Crystal record: TiV2AlC2 (P63/mmc)

TiV2AlC2 was modelled from TiMo2AlC2 (P63/mmc) by replacing Mo by V.

Our DFT code relaxed the cell in r2SCAN, with our DFT code's soft PAW datasets, plane waves to 500 eV, Gaussian smearing of 0.1 eV. A copy was also relaxed with the hybrid HSE06 (our DFT code) and PBEsol (our DFT code).

Computing times, on virtual CPUs of a shared AMD EPYC server
Method | k-points | One run
r2SCAN (our DFT code) | 13×13×2 | 54 s on 1 CPU
PBEsol (our DFT code) | 13×13×2 | 30 s on 1 CPU
r2SCAN+SOC (our DFT code) | 13×13×2 | 79 s on 2 CPUs
MS1 (VASP) | 13×13×2 | not given
HSE06 (our DFT code) | 12×12×2 | 46 s on 6 CPUs
One run is the wall time to compute the 12-atom cell from scratch, at fixed geometry with those k-points, plus any analysis of its bands, orbitals and charges, which differs between methods.

The formation energy's elemental references include diamond-cubic C. HSE06 tends to make a metal's bands too wide and its moments too large, so a GGA is often nearer to measurement. The density of states is a broadened average over interpolated bands, and can be 20% or more from the value at the Fermi level itself.

{"space_group": "P63/mmc (No. 194)", "abc_angstrom": [2.948, 2.948, 18.055], "angles": [90, 90, 120], "sites": [["C", "4f", 0.6667, 0.3333, 0.0733], ["Al", "2b", 0, 0, 0.25], ["Ti", "2a", 0, 0, 0], ["V", "4f", 0.3333, 0.6667, 0.1316]]}

At 0 K, PBEsol finds no imaginary vibration at the zone centre.

Formation energy (eV/atom): r2SCAN gives −0.774, HSE06 gives −0.792, PBEsol gives −0.710
Volume per atom (Å³): r2SCAN gives 11.32, HSE06 gives 11.10, PBEsol gives 11.14
Bulk modulus (GPa): r2SCAN gives 200, HSE06 gives 212, PBEsol gives 200
Density of states within 0.4 eV of E_F (states/eV per atom): r2SCAN gives 0.42, HSE06 gives 0.29, PBEsol gives 0.44
Shear modulus (GPa): r2SCAN gives 149, HSE06 gives 156, PBEsol gives 145
Debye temperature from elasticity (K): r2SCAN gives 806, HSE06 gives 822, PBEsol gives 793

It has no band gap in r2SCAN, and the states at the Fermi level are mainly V d. It has none in HSE06 either.